Relaxed structures: RuCuAl4

One point defect at a time was put into RuCuAl4: Al vacancy (10-fold site); Ru vacancy; Cu-on-Ru antisite. The perfect cell has 24 atoms. Its lattice was held, and the atoms relaxed.

A neutral Al vacancy (10-fold site) in RuCuAl4 (R-3m), 24-atom cell, relaxed in r2SCAN (VASP):
{"group": "R3m", "cell": {"a": 8.162, "c": 20.295}, "sites": [["Al", "3a", 0, 0, 0.3827], ["Al", "3a", 0, 0, 0.6262], ["Al", "3a", 0, 0, 0.8762], ["Al", "9b", 0.0104, 0.5052, 0.1195], ["Al", "9b", 0.0106, 0.5053, 0.3727], ["Al", "9b", 0.1707, 0.3414, 0.2092], ["Al", "9b", 0.1711, 0.3421, 0.9623], ["Cu", "3a", 0, 0, 0.2381], ["Cu", "9b", 0.1678, 0.3355, 0.5829], ["Ru", "3a", 0, 0, 0.7533], ["Ru", "9b", 0.0326, 0.5163, 0.7531]]}

A neutral Al vacancy (10-fold site) in RuCuAl4 (R-3m), 24-atom cell, relaxed in PBEsol (Quantum ESPRESSO):
{"group": "R3m", "cell": {"a": 8.147, "c": 20.249}, "sites": [["Al", "3a", 0, 0, 0.3844], ["Al", "3a", 0, 0, 0.6264], ["Al", "3a", 0, 0, 0.8762], ["Al", "9b", 0.0088, 0.5044, 0.1202], ["Al", "9b", 0.0098, 0.5049, 0.373], ["Al", "9b", 0.1714, 0.3428, 0.2091], ["Al", "9b", 0.1725, 0.3451, 0.9621], ["Cu", "3a", 0, 0, 0.233], ["Cu", "9b", 0.1679, 0.3359, 0.5832], ["Ru", "3a", 0, 0, 0.7532], ["Ru", "9b", 0.0328, 0.5164, 0.7533]]}

A neutral Cu-on-Ru antisite in RuCuAl4 (R-3m), 24-atom cell, relaxed in r2SCAN (VASP):
{"group": "R-3m", "cell": {"a": 8.162, "c": 20.295}, "sites": [["Al", "6c", 0, 0, 0.1255], ["Al", "6c", 0, 0, 0.3749], ["Al", "18h", 0.0009, 0.5005, 0.6246], ["Al", "18h", 0.0031, 0.5016, 0.8754], ["Cu", "3a", 0, 0, 0], ["Cu", "3b", 0, 0, 0.5], ["Cu", "9e", 0, 0.5, 0], ["Ru", "9d", 0, 0.5, 0.5]]}
